LiNbIrAl (P-43m)

LiNbIrAl was built from LiNbIrAl (F-43m) by rearranging the Li and Ir atoms into a pattern of space group P-43m.

Method
VASP relaxed the cell in r2SCAN, with PBE PAW potentials (Li_sv, Al, Nb_sv, Ir), a 520 eV cutoff, Gaussian smearing of 0.1 eV. A copy was also relaxed with PBEsol (VASP) and the machine-learned potential SevenNet-0.

Computing times, on virtual CPUs of a shared AMD EPYC server
Method | k-points | One run
r2SCAN (VASP) | 5×5×5 | not given
r2SCAN (GPAW) | 5×5×5 | 8.8 min on 8 CPUs
PBEsol (VASP) | 5×5×5 | not given
SCAN (VASP) | 5×5×5 | not given
SevenNet-0 | n/a | under 1 s on 1 CPU
One run is the wall time to compute the 16-atom cell from scratch, at fixed geometry with those k-points, plus any analysis of its bands, orbitals and charges, which differs between methods.

A machine-learned potential finds that this structure, once disturbed, distorts and gains at least 15 meV per atom. The density of states is a broadened average over interpolated bands, and can be 20% or more from the value at the Fermi level itself.

Structure
The crystal is cubic (P-43m). Its primitive cell in extended XYZ format, in Å:
16
Lattice="6.1218 0 0 0 -6.1218 0 0 0 -6.1218" pbc="T T T"
Li 0 0 0
Li 0 -3.061 -3.061
Li 3.061 0 -3.061
Li 0 0 -3.061
Ir 3.061 -3.061 0
Ir 3.061 -3.061 -3.061
Ir 3.061 0 0
Ir 0 -3.061 0
Al 1.514 -4.608 -4.575
Al 1.514 -1.514 -1.547
Al 4.608 -4.608 -1.547
Al 4.608 -1.514 -4.575
Nb 4.657 -1.465 -1.596
Nb 4.657 -4.657 -4.526
Nb 1.465 -1.465 -4.526
Nb 1.465 -4.657 -1.596

Stability
At 0 K, SevenNet-0 finds a vibration that is very soft or unstable. In r2SCAN another ordering, of space group F-43m, lies 342 meV/atom lower.

Properties
Method | Formation energy (eV/atom) | Volume per atom (Å³) | Density of states within 0.4 eV of E_F (states/eV per atom)
r2SCAN | −0.432 | 14.34 | 0.32
PBEsol | −0.352 | 14.16 | 0.38
SevenNet-0 | −0.384 | 14.80 | n/a

It has no band gap in r2SCAN, and the states at the Fermi level are mainly Ir d and Nb d.